Relaxed structures: MgGeN2

In MgGeN2, every Ge atom was replaced by Si or Sn. Each began in the structure of MgGeN2, and the atoms and the lattice relaxed within its symmetry.

MgSiN2 (R3m), relaxed in AM05 (SIESTA):
{"group": "R3m", "cell": {"a": 3.087, "c": 15.979}, "sites": [["Mg", "3a", 0, 0, 0.9968], ["N", "3a", 0, 0, 0.1324], ["N", "3a", 0, 0, 0.612], ["Si", "3a", 0, 0, 0.5088]]}

MgSnN2 (R3m), relaxed in AM05 (SIESTA):
{"group": "R3m", "cell": {"a": 3.436, "c": 16.983}, "sites": [["Mg", "3a", 0, 0, 0.0046], ["N", "3a", 0, 0, 0.3748], ["N", "3a", 0, 0, 0.8774], ["Sn", "3a", 0, 0, 0.4932]]}

MgSnN2 (R3m), held on the lattice of MgGeN2, relaxed in AM05 (SIESTA):
{"group": "R3m", "cell": {"a": 3.228, "c": 16.314}, "sites": [["Mg", "3a", 0, 0, 0.0032], ["N", "3a", 0, 0, 0.3735], ["N", "3a", 0, 0, 0.8802], ["Sn", "3a", 0, 0, 0.493]]}
